Relaxed structures: Th5Pb4

In Th5Pb4, one Pb atom in 16 (9-fold site) was replaced by As or Sb. All runs used one cell of 36 atoms, in which the atoms and the lattice relaxed.

Th5Pb4 (P63/mcm), relaxed in r2SCAN:
{"group": "P6_3/mcm", "cell": {"a": 9.828, "c": 6.652}, "sites": [["Pb", "2b", 0, 0, 0], ["Pb", "6g", 0, 0.381, 0.25], ["Th", "4d", "1/3", "2/3", 0], ["Th", "6g", 0, 0.2794, 0.75]]}

Th5Pb4 (P63/mcm), relaxed in PBEsol:
{"group": "P6_3/mcm", "cell": {"a": 9.694, "c": 6.562}, "sites": [["Pb", "2b", 0, 0, 0], ["Pb", "6g", 0, 0.3791, 0.75], ["Th", "4d", "1/3", "2/3", 0], ["Th", "6g", 0, 0.2818, 0.25]]}

Th5Pb4 (P63/mcm), relaxed in HSE06:
{"group": "P6_3/mcm", "cell": {"a": 9.79, "c": 6.643}, "sites": [["Pb", "2b", 0, 0, 0], ["Pb", "6g", 0, 0.3823, 0.75], ["Th", "4d", "1/3", "2/3", 0], ["Th", "6g", 0, 0.2785, 0.25]]}

As substituting for Pb (9-fold site) in Th5Pb4 (P63/mcm), 1 in 16, relaxed in r2SCAN:
{"group": "Amm2", "cell": {"a": 13.259, "b": 16.955, "c": 9.78}, "sites": [["As", "2b", 0.5, 0, 0.6169], ["Pb", "2a", 0, 0, 0.6195], ["Pb", "4c", 0.1271, 0, 0.9976], ["Pb", "4c", 0.2476, 0, 0.3808], ["Pb", "4c", 0.3774, 0, 0.0067], ["Pb", "4d", 0, 0.1904, 0.1909], ["Pb", "4e", 0.5, 0.1902, 0.1881], ["Pb", "8f", 0.2507, 0.1903, 0.8103], ["Th", "2a", 0, 0, 0.2775], ["Th", "2b", 0.5, 0, 0.2944], ["Th", "4c", 0.258, 0, 0.7192], ["Th", "4d", 0, 0.1393, 0.8601], ["Th", "4e", 0.5, 0.1353, 0.8505], ["Th", "8f", 0.1257, 0.1662, 0.5009], ["Th", "8f", 0.2507, 0.1402, 0.1404], ["Th", "8f", 0.376, 0.1645, 0.4992]]}

As substituting for Pb (9-fold site) in Th5Pb4 (P63/mcm), 1 in 16, relaxed in PBEsol:
{"group": "Amm2", "cell": {"a": 13.08, "b": 16.716, "c": 9.652}, "sites": [["As", "2a", 0, 0, 0.6187], ["Pb", "2b", 0.5, 0, 0.6215], ["Pb", "4c", 0.1227, 0, 0.008], ["Pb", "4c", 0.2528, 0, 0.3789], ["Pb", "4c", 0.3731, 0, 0.997], ["Pb", "4d", 0, 0.1892, 0.1867], ["Pb", "4e", 0.5, 0.1895, 0.1897], ["Pb", "8f", 0.2493, 0.1893, 0.8115], ["Th", "2a", 0, 0, 0.298], ["Th", "2b", 0.5, 0, 0.2797], ["Th", "4c", 0.2406, 0, 0.7169], ["Th", "4d", 0, 0.1359, 0.8486], ["Th", "4e", 0.5, 0.1408, 0.8584], ["Th", "8f", 0.124, 0.1643, 0.4993], ["Th", "8f", 0.2497, 0.1416, 0.1418], ["Th", "8f", 0.3744, 0.1662, 0.5008]]}

As substituting for Pb (9-fold site) in Th5Pb4 (P63/mcm), 1 in 16, relaxed in HSE06:
{"group": "Amm2", "cell": {"a": 13.24, "b": 16.889, "c": 9.744}, "sites": [["As", "2b", 0.5, 0, 0.6149], ["Pb", "2a", 0, 0, 0.6183], ["Pb", "4c", 0.1271, 0, 0.9979], ["Pb", "4c", 0.2476, 0, 0.3819], ["Pb", "4c", 0.3774, 0, 0.0064], ["Pb", "4d", 0, 0.1911, 0.1917], ["Pb", "4e", 0.5, 0.1907, 0.189], ["Pb", "8f", 0.2506, 0.1909, 0.8097], ["Th", "2a", 0, 0, 0.2769], ["Th", "2b", 0.5, 0, 0.2927], ["Th", "4c", 0.2579, 0, 0.7201], ["Th", "4d", 0, 0.1388, 0.8607], ["Th", "4e", 0.5, 0.1351, 0.8512], ["Th", "8f", 0.1258, 0.1662, 0.501], ["Th", "8f", 0.2508, 0.1398, 0.14], ["Th", "8f", 0.376, 0.1645, 0.4993]]}

Sb substituting for Pb (9-fold site) in Th5Pb4 (P63/mcm), 1 in 16, relaxed in r2SCAN:
{"group": "Amm2", "cell": {"a": 13.286, "b": 16.997, "c": 9.815}, "sites": [["Pb", "2b", 0.5, 0, 0.6193], ["Pb", "4c", 0.1245, 0, 0.0017], ["Pb", "4c", 0.2511, 0, 0.3807], ["Pb", "4c", 0.3743, 0, 0.9993], ["Pb", "4d", 0, 0.1906, 0.19], ["Pb", "4e", 0.5, 0.1904, 0.1908], ["Pb", "8f", 0.2498, 0.1906, 0.81], ["Sb", "2a", 0, 0, 0.6166], ["Th", "2a", 0, 0, 0.2829], ["Th", "2b", 0.5, 0, 0.2789], ["Th", "4c", 0.2475, 0, 0.7199], ["Th", "4d", 0, 0.1385, 0.8577], ["Th", "4e", 0.5, 0.1395, 0.8603], ["Th", "8f", 0.1248, 0.1658, 0.4997], ["Th", "8f", 0.2497, 0.1399, 0.1401], ["Th", "8f", 0.3747, 0.1664, 0.5005]]}

Sb substituting for Pb (9-fold site) in Th5Pb4 (P63/mcm), 1 in 16, relaxed in PBEsol:
{"group": "Amm2", "cell": {"a": 13.116, "b": 16.76, "c": 9.684}, "sites": [["Pb", "2a", 0, 0, 0.6211], ["Pb", "4c", 0.1257, 0, 0.9992], ["Pb", "4c", 0.2489, 0, 0.3789], ["Pb", "4c", 0.3755, 0, 0.002], ["Pb", "4d", 0, 0.1895, 0.1899], ["Pb", "4e", 0.5, 0.1897, 0.1889], ["Pb", "8f", 0.2502, 0.1897, 0.811], ["Sb", "2b", 0.5, 0, 0.6184], ["Th", "2a", 0, 0, 0.2811], ["Th", "2b", 0.5, 0, 0.2855], ["Th", "4c", 0.2529, 0, 0.7178], ["Th", "4d", 0, 0.1407, 0.8591], ["Th", "4e", 0.5, 0.1395, 0.8563], ["Th", "8f", 0.1252, 0.1664, 0.5005], ["Th", "8f", 0.2502, 0.1411, 0.1412], ["Th", "8f", 0.3753, 0.1656, 0.4997]]}

Sb substituting for Pb (9-fold site) in Th5Pb4 (P63/mcm), 1 in 16, relaxed in HSE06:
{"group": "Amm2", "cell": {"a": 13.265, "b": 16.933, "c": 9.776}, "sites": [["Pb", "2a", 0, 0, 0.618], ["Pb", "4c", 0.1259, 0, 0.9993], ["Pb", "4c", 0.2489, 0, 0.3818], ["Pb", "4c", 0.3757, 0, 0.0017], ["Pb", "4d", 0, 0.1911, 0.1915], ["Pb", "4e", 0.5, 0.1911, 0.1908], ["Pb", "8f", 0.2501, 0.1913, 0.8093], ["Sb", "2b", 0.5, 0, 0.6154], ["Th", "2a", 0, 0, 0.2779], ["Th", "2b", 0.5, 0, 0.2823], ["Th", "4c", 0.2528, 0, 0.7207], ["Th", "4d", 0, 0.139, 0.8608], ["Th", "4e", 0.5, 0.1383, 0.8583], ["Th", "8f", 0.1253, 0.1664, 0.5004], ["Th", "8f", 0.2503, 0.1395, 0.1396], ["Th", "8f", 0.3753, 0.1658, 0.4998]]}
